Relaxed structures: Ca5Ge3H

In Ca5Ge3H, every Ca atom was replaced by Mg, Sr, Cd or Ba. Each began in the structure of Ca5Ge3H, and the atoms and the lattice relaxed within its symmetry.

Ca5Ge3H (I4/mcm), relaxed in PBE+D3(BJ) (CP2K):
{"group": "I4/mcm", "cell": {"a": 7.701, "c": 14.371}, "sites": [["Ca", "4c", 0, 0, 0], ["Ca", "16l", 0.1667, 0.3333, 0.1498], ["Ge", "4a", 0, 0, 0.25], ["Ge", "8h", 0.1181, 0.3819, 0.5], ["H", "4b", 0, 0.5, 0.25]]}

Mg5Ge3H (I4/mcm), relaxed in PBE+D3(BJ) (CP2K):
{"group": "I4/mcm", "cell": {"a": 6.935, "c": 13.398}, "sites": [["Ge", "4a", 0, 0, 0.25], ["Ge", "8h", 0.1302, 0.3698, 0.5], ["H", "4b", 0, 0.5, 0.25], ["Mg", "4c", 0, 0, 0], ["Mg", "16l", 0.1642, 0.3358, 0.1528]]}

Sr5Ge3H (I4/mcm), relaxed in PBE+D3(BJ) (CP2K):
{"group": "I4/mcm", "cell": {"a": 8.158, "c": 15.591}, "sites": [["Ge", "4a", 0, 0, 0.25], ["Ge", "8h", 0.112, 0.388, 0.5], ["H", "4b", 0, 0.5, 0.25], ["Sr", "4c", 0, 0, 0], ["Sr", "16l", 0.1687, 0.3313, 0.1496]]}

Cd5Ge3H (I4/mcm), unstable to distortion according to a learned potential, relaxed in PBE+D3(BJ) (CP2K):
{"group": "I4/mcm", "cell": {"a": 7.094, "c": 14.181}, "sites": [["Cd", "4c", 0, 0, 0], ["Cd", "16l", 0.1724, 0.3276, 0.1556], ["Ge", "4a", 0, 0, 0.25], ["Ge", "8h", 0.1276, 0.3724, 0.5], ["H", "4b", 0, 0.5, 0.25]]}

Ba5Ge3H (I4/mcm), relaxed in PBE+D3(BJ) (CP2K):
{"group": "I4/mcm", "cell": {"a": 8.552, "c": 16.59}, "sites": [["Ba", "4c", 0, 0, 0], ["Ba", "16l", 0.1731, 0.3269, 0.1494], ["Ge", "4a", 0, 0, 0.25], ["Ge", "8h", 0.1056, 0.3944, 0.5], ["H", "4b", 0, 0.5, 0.25]]}

Sr5Ge3H (I4/mcm), held on the lattice of Ca5Ge3H, relaxed in PBE (VASP):
{"group": "I4/mcm", "cell": {"a": 7.76, "c": 14.52}, "sites": [["Ge", "4a", 0, 0, 0.25], ["Ge", "8h", 0.1131, 0.3869, 0.5], ["H", "4b", 0, 0.5, 0.25], ["Sr", "4c", 0, 0, 0], ["Sr", "16l", 0.1723, 0.3277, 0.1506]]}

Sr5Ge3H (I4/mcm), held on the lattice of Ca5Ge3H, relaxed in PBE+D3(BJ) (CP2K):
{"group": "I4/mcm", "cell": {"a": 7.702, "c": 14.371}, "sites": [["Ge", "4a", 0, 0, 0.25], ["Ge", "8h", 0.1133, 0.3867, 0.5], ["H", "4b", 0, 0.5, 0.25], ["Sr", "4c", 0, 0, 0], ["Sr", "16l", 0.173, 0.327, 0.1512]]}
